Trigonal Tl2Ga2Se3Te from first principles

Tl2Ga2Se3Te was built from In2Ga2Se3Te (P3m1; itself made from GaSe by substitution) by replacing In by Tl.

Structure relaxed by PBE+D3(BJ) in the program GPAW.

Computing times, on virtual CPUs of a shared server
Method | k-points | One run
PBE+D3(BJ) (GPAW) | 12×12×3 | 3.7 min on 2 CPUs
r2SCAN+D4 (VASP) | 12×12×3 | not given
HSE06@PBE (GPAW) | 7×7×2 | 4.6 min on 4 CPUs
One run is the wall time to compute the 8-atom cell from scratch, at fixed geometry with those k-points, plus any analysis of its bands, orbitals and charges, which differs between methods.

The crystal is trigonal, P3m1 (No. 156), with a = 4.028 Å, c = 16.220 Å. Its sites are Ga 1b (1/3, 2/3, 0.0911), 1a (0, 0, 0.5784); Se 1a (0, 0, 0.8419), 1a (0, 0, 0.1556), 1c (2/3, 1/3, 0.3298); Tl 1b (1/3, 2/3, 0.9284), 1a (0, 0, 0.4164); Te 1c (2/3, 1/3, 0.6583).

Method | Formation energy (eV/atom) | Volume per atom (Å³)
PBE+D3(BJ) | −0.278 | 28.48